Relaxed structures: K2BaSrI6

In K2BaSrI6, a fraction x of the K atoms was replaced by Rb. Every composition used one cell of 10 atoms with 2 of these sites, and the atoms and the lattice relaxed.

K2BaSrI6 (R3), relaxed in SCAN+rVV10 (VASP):
{"group": "R3", "cell": {"a": 8.683, "c": 22.564}, "sites": [["Ba", "3a", 0, 0, 0.7963], ["I", "9b", 0.0121, 0.3752, 0.5609], ["I", "9b", 0.0136, 0.7134, 0.3921], ["K", "3a", 0, 0, 0.5026], ["K", "3a", 0, 0, 0.9989], ["Sr", "3a", 0, 0, 0.2992]]}

RbKBaSrI6 (R3), relaxed in PBEsol (our DFT code):
{"group": "R3", "cell": {"a": 8.771, "c": 22.326}, "sites": [["Ba", "3a", 0, 0, 0.2026], ["I", "9b", 0.0488, 0.344, 0.7743], ["I", "9b", 0.0697, 0.7055, 0.2761], ["K", "3a", 0, 0, 0.4954], ["Rb", "3a", 0, 0, 0.9918], ["Sr", "3a", 0, 0, 0.7032]]}

RbKBaSrI6 (R3), relaxed in SCAN+rVV10 (VASP):
{"group": "R3", "cell": {"a": 8.824, "c": 22.419}, "sites": [["Ba", "3a", 0, 0, 0.2024], ["I", "9b", 0.0434, 0.3418, 0.7744], ["I", "9b", 0.065, 0.7006, 0.2755], ["K", "3a", 0, 0, 0.4959], ["Rb", "3a", 0, 0, 0.9932], ["Sr", "3a", 0, 0, 0.7028]]}

Rb2BaSrI6 (R3), relaxed in PBEsol (our DFT code):
{"group": "R3", "cell": {"a": 8.853, "c": 22.342}, "sites": [["Ba", "3a", 0, 0, 0.7959], ["I", "9b", 0.0101, 0.3978, 0.5583], ["I", "9b", 0.0284, 0.625, 0.0559], ["Rb", "3a", 0, 0, 0.0089], ["Rb", "3a", 0, 0, 0.5109], ["Sr", "3a", 0, 0, 0.2977]]}

Rb2BaSrI6 (R3), relaxed in SCAN+rVV10 (VASP):
{"group": "R3", "cell": {"a": 8.932, "c": 22.317}, "sites": [["Ba", "3a", 0, 0, 0.7958], ["I", "9b", 0.0081, 0.3936, 0.558], ["I", "9b", 0.0278, 0.6283, 0.0559], ["Rb", "3a", 0, 0, 0.0089], ["Rb", "3a", 0, 0, 0.5116], ["Sr", "3a", 0, 0, 0.2978]]}
